Crystal record: Sc8CoAu5Cu2 (I4/mmm)

This crystal was built from Sc4Rh3Cu (P4/mmm) by replacing Rh by Au, then replacing 16.7% of the Au by Co in an ordered pattern.

Method
The geometry is from PBEsol (VASP, 500 eV cutoff) under symmetry constraints. Single-point runs followed with r2SCAN (VASP). Values from the machine-learned potential PET-OMat-S follow a separate relaxation.

Computing times, on virtual CPUs of a shared Intel Xeon server
Method | k-points | One run
PBEsol (VASP) | 6×6×6 | 7 min on 16 CPUs
r2SCAN (VASP) | 6×6×6 | 15 min on 16 CPUs
PET-OMat-S | n/a | under 1 s on 1 CPU
One run is the wall time to compute the 16-atom cell from scratch, at fixed geometry with those k-points, plus any analysis of its bands, orbitals and charges, which differs between methods.

The density of states is a broadened average over interpolated bands, and can be 20% or more from the value at the Fermi level itself. The spins were started parallel, and another order may lie lower.

Structure
data_Sc8CoAu5Cu2
_symmetry_space_group_name_H-M 'I4/mmm'
_symmetry_Int_Tables_number 139
_cell_length_a 4.64
_cell_length_b 4.64
_cell_length_c 26.523
_cell_angle_alpha 90
_cell_angle_beta 90
_cell_angle_gamma 90
loop_
_atom_site_label
_atom_site_fract_x
_atom_site_fract_y
_atom_site_fract_z
Sc1 0 0.5 0.0598
Sc2 0 0.5 0.1905
Cu1 0 0 0.2514
Co1 0 0 0
Au1 0 0 0.5
Au2 0 0 0.1233
Au3 0 0 0.3714

Stability
At 0 K, PET-OMat-S finds no imaginary vibration in a supercell of 64 atoms. Its PBEsol energy of mixing from Sc4Au3Cu and Sc4Co3Cu in the P4/mmm structure is +16 meV/atom.

Properties
Formation energy (eV/atom): PBEsol gives −0.609, PET-OMat-S gives −0.614
Spin moment per atom (μB): PBEsol gives 0.02, r2SCAN gives 0.08
Volume per atom (Å³): PBEsol gives 17.84, PET-OMat-S gives 18.59
Bulk modulus (GPa): PET-OMat-S gives 97
Density of states within 0.4 eV of E_F (states/eV per atom): PBEsol gives 0.81, r2SCAN gives 0.66

It has no band gap in PBEsol.